TiPtRu2 (P21/m)

This crystal was built from TiPtCu2 (P21/m) by replacing Cu by Co, then replacing Co by Ru.

How was it computed?
The geometry is from r2SCAN (our DFT code, 500 eV cutoff) under symmetry constraints. Single-point runs followed with the hybrid HSE06 (our DFT code). Values from PBEsol (our DFT code) and the machine-learned potential PET-OMat-S follow a separate relaxation.

Computing times, on virtual CPUs of a shared AMD EPYC server
Method | k-points | One run
r2SCAN (our DFT code) | 9×10×8 | 2 min on 1 CPU
r2SCAN (VASP) | 9×10×8 | not given
PBEsol (our DFT code) | 9×10×8 | 98 s on 1 CPU
r2SCAN+rVV10 (our DFT code) | 9×10×8 | 39 s on 2 CPUs
HSE06 (our DFT code) | 7×8×7 | 58 s on 8 CPUs
HSE12s (our DFT code) | 7×8×7 | 60 s on 8 CPUs
PET-OMat-S | n/a | under 1 s on 1 CPU
One run is the wall time to compute the 8-atom cell from scratch, at fixed geometry with those k-points, plus any analysis of its bands, orbitals and charges, which differs between methods.

HSE06 tends to make a metal's bands too wide and its moments too large, so a GGA is often nearer to measurement. The density of states is a broadened average over interpolated bands, and can be 20% or more from the value at the Fermi level itself.

Where are the atoms?
{"space_group": "P21/m (No. 11)", "abc_angstrom": [4.783, 4.367, 5.505], "angles": [90, 91.01, 90], "sites": [["Ti", "2e", 0.1552, 0.25, 0.7518], ["Ru", "2e", 0.171, 0.25, 0.2733], ["Ru", "2e", 0.6732, 0.25, 0.4915], ["Pt", "2e", 0.3297, 0.75, 0.0092]]}

What does the calculation predict?
Property | r2SCAN | HSE06 | PBEsol | PET-OMat-S
Formation energy (eV/atom) | −0.483 | n/a | −0.448 | −0.461
Volume per atom (Å³) | 14.37 | n/a | 14.13 | 14.62
Bulk modulus (GPa) | n/a | n/a | n/a | 224
Density of states at E_F (states/eV per atom) | 0.93 | 0.68 | 0.97 | n/a
Highest phonon at Γ (cm⁻¹) | n/a | n/a | 249 | 238

It has no band gap in r2SCAN, and the states at the Fermi level are mainly Ru d and Ti d. It has none in HSE06 or HSE12s either.

What is known of its stability?
At 0 K, PBEsol finds no imaginary vibration at the zone centre.